Relaxed structures: MgAl5

In MgAl5, every Mg atom was replaced by Zn, Ag or Cd. Each began in the structure of MgAl5, and the atoms and the lattice relaxed within its symmetry.

MgAl5 (P1), relaxed in PBEsol (our DFT code):
6
Lattice="2.9022 -0.0637 0.0381 -1.4238 5.3612 -0.0144 0.0717 -1.9781 6.6599" pbc="T T T"
Al 0.006 2.83 0.406
Al 1.498 1.132 2.303
Al 1.53 3.983 2.645
Al 0.073 2.283 4.394
Al 1.522 -0.196 4.813
Mg 1.549 3.318 6.678

MgAl5 (P1), relaxed in MS-B86bl (VASP):
6
Lattice="2.9335 -0.0704 0.0443 -1.4505 5.4042 -0.0219 0.0902 -1.9985 6.7087" pbc="T T T"
Al -0.003 2.845 0.409
Al 1.517 1.136 2.326
Al 1.546 4.011 2.662
Al 0.08 2.301 4.42
Al 1.549 -0.203 4.853
Mg 1.57 3.329 6.723

ZnAl5 (P-1), relaxed in MS-B86bl (VASP):
{"group": "P-1", "cell": {"a": 2.843, "b": 4.906, "c": 7.473, "alpha": 71.72, "beta": 79.6, "gamma": 89.04}, "sites": [["Al", "1e", 0.5, 0.5, 0], ["Al", "2i", 0.1669, 0.5016, 0.6665], ["Al", "2i", 0.3339, 0.9986, 0.3306], ["Zn", "1a", 0, 0, 0]]}

AgAl5 (P1), relaxed in MS-B86bl (VASP):
6
Lattice="2.888 -0.034 -0.0007 -1.3569 5.5082 0.0711 -0.0362 -1.9692 6.3026" pbc="T T T"
Al 0.054 3.014 0.412
Al 1.469 1.181 2.104
Al 1.511 4.107 2.555
Al 0.042 2.361 4.241
Al 1.446 -0.167 4.593
Ag -0.024 -1.931 6.298

CdAl5 (P-1), relaxed in MS-B86bl (VASP):
{"group": "P-1", "cell": {"a": 2.92, "b": 5.017, "c": 7.725, "alpha": 76.91, "beta": 79.35, "gamma": 74.06}, "sites": [["Al", "1f", 0.5, 0, 0.5], ["Al", "2i", 0.1673, 0.5065, 0.6567], ["Al", "2i", 0.169, 0.989, 0.177], ["Cd", "1e", 0.5, 0.5, 0]]}

AgAl5 (P1), held on the lattice of MgAl5, relaxed in PBEsol (our DFT code):
6
Lattice="2.9028 -0.0628 0.0377 -1.4225 5.3599 -0.0143 0.0703 -1.9779 6.6594" pbc="T T T"
Al 0.041 2.943 0.409
Al 1.492 1.083 2.225
Al 1.505 3.923 2.664
Al 0.069 2.235 4.452
Al 1.512 -0.231 4.835
Ag 0.081 -1.901 6.629

AgAl5 (P1), held on the lattice of MgAl5, relaxed in MS-B86bl (VASP):
6
Lattice="2.9335 -0.0704 0.0441 -1.4505 5.4041 -0.0224 0.0897 -1.9993 6.7091" pbc="T T T"
Al 0.037 2.982 0.411
Al 1.506 1.079 2.233
Al 1.514 3.938 2.684
Al 0.073 2.238 4.49
Al 1.544 -0.25 4.874
Ag 0.1 -1.904 6.676
